Crystal record: Pb6S3SeTe2 (P2/m)

The starting structure is that of PbS (Fm-3m), with 1/6 of the S replaced by Se and 1/3 of the S replaced by Te in one ordered arrangement.

Method
The geometry is from PBE (our DFT code, 420 eV cutoff) under symmetry constraints. Single-point runs followed with the hybrid PBE0@PBE (GPAW) and r2SCAN (our DFT code). Values from the machine-learned potential PET-OMat-S follow a separate relaxation.

Computing times, on virtual CPUs of a shared Intel Xeon (Granite Rapids) server
Method | k-points | One run
PBE (our DFT code) | 4×6×3 | 96 s on 2 CPUs
r2SCAN (our DFT code) | 4×6×3 | 3.4 min on 1 CPU
PBE0@PBE (GPAW) | 2×4×2 | not given
PET-OMat-S | n/a | under 1 s on 1 CPU
One run is the wall time to compute the 12-atom cell from scratch, at fixed geometry with those k-points, plus any analysis of its bands, orbitals and charges, which differs between methods.

Spin-orbit coupling is left out of the properties listed below, though the crystal holds Pb and Te. The formation energy's elemental references include the S8 molecule.

Structure
data_Pb6S3SeTe2
_symmetry_space_group_name_H-M 'P2/m'
_symmetry_Int_Tables_number 10
_cell_length_a 7.642
_cell_length_b 4.411
_cell_length_c 10.807
_cell_angle_alpha 90
_cell_angle_beta 90.02
_cell_angle_gamma 90
loop_
_atom_site_label
_atom_site_fract_x
_atom_site_fract_y
_atom_site_fract_z
S1 0.166 0.5 0.1643
S2 0 0 0.5
Se1 0.5 0.5 0.5
Te1 0.6669 0 0.1772
Pb1 0.3149 0 0.3346
Pb2 0.148 0.5 0.6546
Pb3 0 0 0
Pb4 0.5 0.5 0

Properties
Property | Method and value
Band gap (eV) | PBE gives 0.25, PBE0@PBE gives 1.13, r2SCAN gives 0.49
Formation energy (eV/atom) | PBE gives −0.471, PET-OMat-S gives −0.473
Volume per atom (Å³) | PBE gives 30.36, PET-OMat-S gives 30.34
Bulk modulus (GPa) | PET-OMat-S gives 46

The PBE gap is so narrow that the bands may be crossed or inverted.

Stability
At 0 K, PET-OMat-S finds it unstable, with imaginary vibration at the zone centre (down to 53i cm⁻¹).